Relaxed structures: Hg2SSe

In Hg2SSe, every Hg atom was replaced by Mg, Zn or Cd. Each began in the structure of Hg2SSe, and the atoms and the lattice relaxed within its symmetry.

Mg2SSe (P63mc), relaxed in PBEsol (GPAW):
{"group": "P6_3mc", "cell": {"a": 4.1, "c": 13.349}, "sites": [["Mg", "2a", 0, 0, 0.0052], ["Mg", "2b", "1/3", "2/3", 0.2443], ["S", "2a", 0, 0, 0.1887], ["Se", "2b", "1/3", "2/3", 0.4368]]}

Cd2SSe (P63mc), relaxed in PBE (VASP):
{"group": "P6_3mc", "cell": {"a": 4.289, "c": 14.027}, "sites": [["Cd", "2a", 0, 0, 0.0053], ["Cd", "2b", "1/3", "2/3", 0.2449], ["S", "2a", 0, 0, 0.1884], ["Se", "2b", "1/3", "2/3", 0.4364]]}

Cd2SSe (P63mc), held on the lattice of Hg2SSe, relaxed in PBE (CP2K):
{"group": "P6_3mc", "cell": {"a": 4.347, "c": 14.232}, "sites": [["Cd", "2a", 0, 0, 0.005], ["Cd", "2b", "1/3", "2/3", 0.2452], ["S", "2a", 0, 0, 0.1882], ["Se", "2b", "1/3", "2/3", 0.4366]]}
